Relaxed structures: WSi2

Biaxial strain was applied to WSi2 in the (0001) plane. Positive strain is tensile. The atoms and the rest of the lattice relaxed, so that the only stress is the imposed one.

WSi2 (P6222), relaxed in PBE (Quantum ESPRESSO):
{"group": "P6_222", "cell": {"a": 4.613, "c": 6.646}, "sites": [["Si", "6j", 0.1636, 0.3273, 0.5], ["W", "3d", 0, 0.5, "1/6"]]}

WSi2 (P6222), -1.5% biaxial strain in the (0001) plane, relaxed in PBE (Quantum ESPRESSO):
{"group": "P6_222", "cell": {"a": 4.544, "c": 6.72}, "sites": [["Si", "6j", 0.1638, 0.3276, 0.5], ["W", "3d", 0, 0.5, "1/6"]]}

WSi2 (P6222), -3% biaxial strain in the (0001) plane, relaxed in PBE (Quantum ESPRESSO):
{"group": "P6_222", "cell": {"a": 4.475, "c": 6.795}, "sites": [["Si", "6j", 0.164, 0.328, 0.5], ["W", "3d", 0, 0.5, "1/6"]]}

WSi2 (P6222), -4.5% biaxial strain in the (0001) plane, relaxed in PBE (Quantum ESPRESSO):
{"group": "P6_222", "cell": {"a": 4.405, "c": 6.876}, "sites": [["Si", "6j", 0.1642, 0.3284, 0.5], ["W", "3d", 0, 0.5, "1/6"]]}

WSi2 (P6222), -4.5% biaxial strain in the (0001) plane, other dimensions held, relaxed in PBE (Quantum ESPRESSO):
{"group": "P6_222", "cell": {"a": 4.405, "c": 6.646}, "sites": [["Si", "6j", 0.1638, 0.3277, 0.5], ["W", "3d", 0, 0.5, "1/6"]]}
